Crystal record: RuPdZnPb (P4mm)

The starting structure is that of CoAl (Pm-3m), with Al replaced by equal parts of Zn and Pb and Co replaced by equal parts of Ru and Pd in one ordered arrangement.

The DFT code relaxed the cell in PBEsol, with the DFT code's soft PAW datasets, plane waves to 420 eV, Gaussian smearing of 0.1 eV. A copy was also relaxed with the machine-learned potential MACE-MPA-0.

Computing times, on virtual CPUs of a shared Intel Xeon (Granite Rapids) server
Method | k-points | One run
PBEsol | 12×12×6 | 61 s on 1 CPU
r2SCAN+SOC | 12×12×6 | 7.2 min on 1 CPU
MACE-MPA-0 | n/a | under 1 s on 1 CPU
One run is the wall time to compute the 4-atom cell from scratch, at fixed geometry with those k-points, plus any analysis of its bands, orbitals and charges, which differs between methods.

The density of states is a broadened average over interpolated bands, and can be 20% or more from the value at the Fermi level itself. The Fermi velocity is from interpolated bands, which at times puts it 10 to 20% too low.

Tetragonal, P4mm (No. 99), with a = 3.226 Å, c = 6.168 Å
Zn 1a (0, 0, 0.495)
Ru 1b (1/2, 1/2, 0.268)
Pd 1b (1/2, 1/2, 0.725)
Pb 1a (0, 0, 0.012)

Property | Method and value
Formation energy (eV/atom) | PBEsol gives 0.035, MACE-MPA-0 gives 0.028
Volume per atom (Å³) | PBEsol gives 16.04, MACE-MPA-0 gives 16.91
Bulk modulus (GPa) | PBEsol gives 151, MACE-MPA-0 gives 110
Density of states at E_F (states/eV per atom) | PBEsol gives 0.43
Shear modulus (GPa) | PBEsol gives 43, MACE-MPA-0 gives 27
Debye temperature from elasticity (K) | PBEsol gives 246, MACE-MPA-0 gives 199
Highest phonon at Γ (cm⁻¹) | PBEsol gives 186, MACE-MPA-0 gives 147
Mean Fermi velocity (10⁵ m/s) | PBEsol gives 4.8

It has no band gap in PBEsol.

At 0 K, PBEsol finds no imaginary vibration at the zone centre. In PBEsol it is unstable against its elements.